Sr2Pb2Bi2AsCl3 (Cm)

This crystal was derived from Sr2Sn2As3Cl3 (Cm; itself made from Bi2Se3 by substitution) by replacing Sn by Pb, then replacing 66.7% of the As by Bi in an ordered pattern.

VASP relaxed the cell in PBE, with PBE PAW potentials (Cl, As, Sr_sv, Pb_d, Bi_d), a 450 eV cutoff, Gaussian smearing of 0.02 eV. That geometry also served for the hybrid HSE06 (VASP). A copy was also relaxed with the machine-learned potential PET-MAD-S 1.6.

Computing times, on virtual CPUs of a shared server
Method | k-points | One run
PBE (VASP) | 6×3×6 | 4.2 min on 2 CPUs
HSE06 (VASP) | 3×2×3 | 11 min on 6 CPUs
PET-MAD-S 1.6 | n/a | under 1 s on 1 CPU
One run is the wall time to compute the 10-atom cell from scratch, at fixed geometry with those k-points, plus any analysis of its bands, orbitals and charges, which differs between methods.

An atom moved by 0.9 Å as the cell relaxed, so its bonds may not be those that it was built with. Spin-orbit coupling is left out of the properties listed below, though the crystal holds Bi and Pb.

The crystal is monoclinic (Cm). Its primitive cell in extended XYZ format, in Å:
10
Lattice="4.6258 0 0 0 8.7041 0.0874 -2.3129 -2.9229 8.0966" pbc="T T T"
Cl 2.313 -2.005 7.412
Cl 0 6.617 4.787
Cl 2.313 7.639 2.067
Bi 0 2.576 4.219
Bi 0 1.063 7.622
As 2.313 2.535 6.754
Sr 2.313 -0.33 4.896
Sr 0 4.924 7.245
Pb 2.313 2.241 2.147
Pb 0 5.076 1.91

Property | PBE | HSE06 | PET-MAD-S 1.6
Band gap (eV) | 0.23 | 0.38 | n/a
Formation energy (eV/atom) | −1.073 | n/a | −1.240
Volume per atom (Å³) | 32.72 | n/a | 31.94
Bulk modulus (GPa) | n/a | n/a | 29

Local-orbital LDA in the program SIESTA disagrees on the volume per atom, giving 29.64 Å³. mBJ in the program VASP has no result, as it failed a test of convergence.

At 0 K, PET-MAD-S 1.6 finds no imaginary vibration in a supercell of 80 atoms.